Relaxed structures: Ba2BiNbO6

One point defect at a time was put into Ba2BiNbO6: Nb-on-Ba antisite (site 1 of 2); Ba vacancy (site 2 of 2); Ba interstitial. The perfect cell has 30 atoms. Its lattice was held, and the atoms relaxed.

Ba2BiNbO6 (R3), relaxed in r2SCAN:
{"group": "R3", "cell": {"a": 5.989, "c": 16.503}, "sites": [["Ba", "3a", 0, 0, 0.3667], ["Ba", "3a", 0, 0, 0.6258], ["Bi", "3a", 0, 0, 0.1493], ["Nb", "3a", 0, 0, 0.8443], ["O", "9b", 0.0165, 0.7454, 0.7643], ["O", "9b", 0.0206, 0.4315, 0.5737]]}

A neutral Nb-on-Ba antisite (site 1 of 2) in Ba2BiNbO6 (R3), 30-atom cell, spin-polarized, relaxed in r2SCAN:
30
Lattice="2.9945 -5.1866 0 2.9945 5.1866 0 0 0 16.5029" pbc="T T T"
Ba 2.994 -1.729 0.512
O 2.397 -3.611 2.042
O 4.924 -1.305 2.042
O 1.663 -0.27 2.042
Nb 0 0 2.925
Bi 2.994 1.729 3.329
O 4.44 0.491 4.379
O 1.2 1.096 4.379
O 3.343 3.6 4.379
Ba 2.994 -1.729 4.795
Ba 0 0 6.665
O 1.55 -2.683 7.346
O 4.543 -2.503 7.346
O 2.89 -0.001 7.346
Nb 2.994 1.729 8.396
Bi 2.994 -1.729 8.675
O 4.438 0.762 9.526
O 1.435 0.962 9.526
O 3.11 3.463 9.526
Nb 0 0 10.638
O 2.816 -3.399 11.704
O 4.531 -1.048 11.704
O 1.637 -0.739 11.704
Ba 2.994 1.729 11.829
Nb 2.994 -1.729 12.824
O 4.075 -2.979 14.059
O 1.371 -2.04 14.059
O 3.537 -0.167 14.059
Bi 0 0 14.146
Ba 2.994 1.729 15.637

A neutral Nb-on-Ba antisite (site 1 of 2) in Ba2BiNbO6 (R3), 30-atom cell, spin-polarized, relaxed in PBEsol:
30
Lattice="2.979 -5.1598 0 2.979 5.1598 0 0 0 16.3367" pbc="T T T"
Ba 2.979 -1.72 0.605
O 2.193 -3.675 1.922
O 5.065 -1.424 1.922
O 1.679 -0.062 1.922
Nb 0 0 2.887
Bi 2.979 1.72 3.261
O 4.413 0.368 4.292
O 1.091 1.154 4.292
O 3.433 3.637 4.292
Ba 2.979 -1.72 4.922
Ba 0 0 6.608
O 1.567 -2.707 7.267
O 4.54 -2.449 7.267
O 2.83 -0.003 7.267
Nb 2.979 1.72 8.329
Bi 2.979 -1.72 8.646
O 4.385 0.728 9.446
O 1.417 0.999 9.446
O 3.135 3.433 9.446
Nb 0 0 10.585
O 2.772 -3.374 11.586
O 4.515 -1.072 11.586
O 1.65 -0.714 11.586
Ba 2.979 1.72 11.722
Nb 2.979 -1.72 12.712
O 4.054 -2.987 13.918
O 1.344 -2.018 13.918
O 3.538 -0.155 13.918
Bi 0 0 13.966
Ba 2.979 1.72 15.513

A neutral Ba vacancy (site 2 of 2) in Ba2BiNbO6 (R3), 30-atom cell, spin-polarized, relaxed in r2SCAN:
29
Lattice="2.9945 -5.1866 0 2.9945 5.1866 0 0 0 16.5029" pbc="T T T"
Ba 2.994 -1.729 1.193
O 1.689 0.607 1.349
O 4.619 1.159 1.349
O 2.675 3.421 1.349
Nb 0 0 2.614
Bi 2.994 1.729 2.723
O 3.455 -3.565 3.466
O 1.174 -1.21 3.466
O 4.354 -0.412 3.466
Ba 2.994 -1.729 5.179
O 2.519 0.089 7.312
O 4.653 2.137 7.312
O 1.812 2.961 7.312
Nb 2.994 1.729 8.189
Bi 2.994 -1.729 8.666
O 3.444 0.212 9.663
O 1.456 2.098 9.663
O 4.083 2.877 9.663
Ba 0 0 10.26
Ba 2.994 1.729 11.833
O 2.592 -3.371 12.482
O 4.618 -1.257 12.482
O 1.774 -0.559 12.482
Nb 2.994 -1.729 13.547
Bi 0 0 13.958
O 3.544 -3.21 14.844
O 1.437 -1.464 14.844
O 4.003 -0.512 14.844
Ba 2.994 1.729 15.868

A neutral Ba vacancy (site 2 of 2) in Ba2BiNbO6 (R3), 30-atom cell, spin-polarized, relaxed in PBEsol:
29
Lattice="2.979 -5.1598 0 2.979 5.1598 0 0 0 16.3367" pbc="T T T"
Ba 2.979 -1.72 1.175
O 1.675 0.572 1.316
O 4.625 1.164 1.316
O 2.637 3.423 1.316
Nb 0 0 2.56
Bi 2.979 1.72 2.714
O 3.487 -3.548 3.436
O 1.142 -1.245 3.436
O 4.309 -0.366 3.436
Ba 2.979 -1.72 5.116
O 2.524 0.08 7.224
O 4.627 2.146 7.224
O 1.786 2.934 7.224
Nb 2.979 1.72 8.111
Bi 2.979 -1.72 8.575
O 3.441 0.225 9.577
O 1.453 2.068 9.577
O 4.043 2.868 9.577
Ba 0 0 10.176
Ba 2.979 1.72 11.72
O 2.572 -3.359 12.352
O 4.602 -1.253 12.352
O 1.763 -0.548 12.352
Nb 2.979 -1.72 13.415
Bi 0 0 13.826
O 3.538 -3.185 14.712
O 1.43 -1.472 14.712
O 3.968 -0.503 14.712
Ba 2.979 1.72 15.71

A neutral Ba interstitial in Ba2BiNbO6 (R3), 30-atom cell, relaxed in r2SCAN:
31
Lattice="2.9945 -5.1866 0 2.9945 5.1866 0 0 0 16.5029" pbc="T T T"
Ba 2.994 -1.729 0.801
O 1.573 0.54 1.184
O 4.734 1.093 1.184
O 2.676 3.554 1.184
Bi 2.994 1.729 2.261
Nb 0 0 2.501
O 3.691 -3.719 3.564
O 0.923 -1.337 3.564
O 4.369 -0.131 3.564
Ba 2.994 -1.729 4.949
Ba 2.994 1.729 5.315
O 1.69 -2.881 7.115
O 4.644 -2.283 7.115
O 2.649 -0.023 7.115
Ba 0 0 7.312
Nb 2.994 1.729 8.299
Bi 2.994 -1.729 8.604
O 4.149 0.403 9.298
O 1.269 1.392 9.298
O 3.565 3.392 9.298
Ba 0 0 10.992
Ba 2.994 1.729 11.398
O 2.132 -3.173 12.775
O 4.677 -1.754 12.775
O 2.175 -0.259 12.775
Nb 2.994 -1.729 13.686
Bi 0 0 14.318
O 3.447 -3.231 15.11
O 1.467 -1.37 15.11
O 4.069 -0.586 15.11
Ba 2.994 1.729 15.371

A neutral Ba interstitial in Ba2BiNbO6 (R3), 30-atom cell, relaxed in PBEsol:
31
Lattice="2.979 -5.1598 0 2.979 5.1598 0 0 0 16.3367" pbc="T T T"
Ba 2.979 -1.72 0.795
O 1.557 0.507 1.147
O 4.741 1.095 1.147
O 2.639 3.558 1.147
Bi 2.979 1.72 2.227
Nb 0 0 2.453
O 3.713 -3.701 3.527
O 0.897 -1.366 3.527
O 4.327 -0.094 3.527
Ba 2.979 -1.72 4.896
Ba 2.979 1.72 5.236
O 2.633 0.004 7.031
O 4.638 2.279 7.031
O 1.666 2.878 7.031
Ba 0 0 7.247
Nb 2.979 1.72 8.208
Bi 2.979 -1.72 8.55
O 4.115 0.4 9.221
O 1.268 1.396 9.221
O 3.554 3.364 9.221
Ba 0 0 10.891
Ba 2.979 1.72 11.305
O 2.142 -3.197 12.652
O 4.676 -1.706 12.652
O 2.118 -0.257 12.652
Nb 2.979 -1.72 13.559
Bi 0 0 14.192
O 3.464 -3.188 14.965
O 1.466 -1.406 14.965
O 4.008 -0.566 14.965
Ba 2.979 1.72 15.209
